Pt3Si2 (Cmcm)

Pt3Si2 was modelled from Pt3Ge2 (Cmcm) by replacing Ge by Si.

Structure relaxed by PBEsol in the program GPAW. Relaxed separately: the machine-learned potential MACE-MPA-0.

Computing times, on virtual CPUs of a shared server
Method | k-points | One run
PBEsol (GPAW) | 9×9×4 | 2.4 min on 8 CPUs
r2SCAN (VASP) | 9×9×4 | not given
MACE-MPA-0 | n/a | under 1 s on 1 CPU
One run is the wall time to compute the 10-atom cell from scratch, at fixed geometry with those k-points, plus any analysis of its bands, orbitals and charges, which differs between methods.

The density of states is a broadened average over interpolated bands, and can be 20% or more from the value at the Fermi level itself.

Method | Formation energy (eV/atom) | Volume per atom (Å³) | Bulk modulus (GPa) | Density of states within 0.4 eV of E_F (states/eV per atom)
PBEsol | −0.676 | 14.88 | n/a | 0.32
MACE-MPA-0 | −0.662 | 15.27 | 208 | n/a

It has no band gap in PBEsol, and the states at the Fermi level are mainly Pt d.

At 0 K, MACE-MPA-0 finds it unstable, with imaginary vibration in a supercell of 80 atoms (down to 27i cm⁻¹).

The crystal is orthorhombic (Cmcm). Its primitive cell in POSCAR format:
Pt3Si2
1.0
-6.0473 1.627 0
6.0473 1.627 0
0 0 -7.5642
Si Pt
4 6
Direct
0.5 0.5 0
0.5 0.5 0.5
0.7578 0.2422 0.75
0.2422 0.7578 0.25
0.9607 0.0393 0.75
0.0393 0.9607 0.25
0.1598 0.8402 0.9425
0.8402 0.1598 0.0575
0.8402 0.1598 0.4425
0.1598 0.8402 0.5575